Cs2Rb2Mg4Sb3As (I4mm)

Cs2Rb2Mg4Sb3As was derived from CsKMg2Sb2 (P4mm) by replacing 25% of the Sb by As in an ordered pattern, then replacing K by Rb.

HSE06: hybrid DFT (our DFT code), gave the structure
r2SCAN: meta-GGA DFT (our DFT code), relaxed for itself
PET-OMAD-S: machine-learned potential, relaxed for itself

Computing times, on virtual CPUs of a shared AMD EPYC server
Method | k-points | One run
HSE06 (our DFT code) | 4×4×4 | 71 s on 4 CPUs
r2SCAN (our DFT code) | 4×4×4 | 76 s on 1 CPU
MVS (VASP) | 4×4×4 | not given
SCAN (VASP) | 4×4×4 | not given
HISS (our DFT code) | 3×3×3 | 1.7 min on 2 CPUs
PET-OMAD-S | n/a | under 1 s on 1 CPU
One run is the wall time to compute the 12-atom cell from scratch, at fixed geometry with those k-points, plus any analysis of its bands, orbitals and charges, which differs between methods. Semilocal runs correct the energies, forces and stresses of HISS (our DFT code) for a coarse k-mesh, and a single run's time leaves them out.

Spin-orbit coupling is left out of the properties listed below, though the crystal holds Sb.

The crystal is tetragonal (I4mm). Its primitive cell in POSCAR format:
Cs2Rb2Mg4Sb3As
1.0
-4.8479 4.8479 0
-4.8479 -4.8479 0
4.8479 0 8.7764
Mg Rb As Sb Cs
4 2 1 3 2
Direct
0.0741 0.0741 0.6342
0.5601 0.5601 0.6342
0.5601 0.0741 0.6342
0.0741 0.5601 0.6342
0.15 0.65 0.2999
0.65 0.15 0.2999
0.2356 0.2356 0.4712
0.7261 0.7261 0.4522
0.409 0.909 0.8179
0.909 0.409 0.8179
0.0008 0.0008 0.0017
0.4987 0.4987 0.9973

Band gap (eV): HSE06 gives 1.64, r2SCAN gives 1.47
Formation energy (eV/atom): HSE06 gives −0.691, r2SCAN gives −0.753, PET-OMAD-S gives −0.610
Volume per atom (Å³): HSE06 gives 34.38, r2SCAN gives 34.27, PET-OMAD-S gives 33.03
Bulk modulus (GPa): HSE06 gives 19, r2SCAN gives 20, PET-OMAD-S gives 20

In HSE06 the gap is indirect. Local-orbital LDA in the program CP2K disagrees on the band gap, giving 0.84 eV. LDA in the program VASP disagrees on the band gap, giving 0.93 eV. r2SCAN+D4 in our DFT code has no result, as its dispersion term jumps near this geometry.

At 0 K, PBEsol in our DFT code finds no imaginary vibration at the zone centre.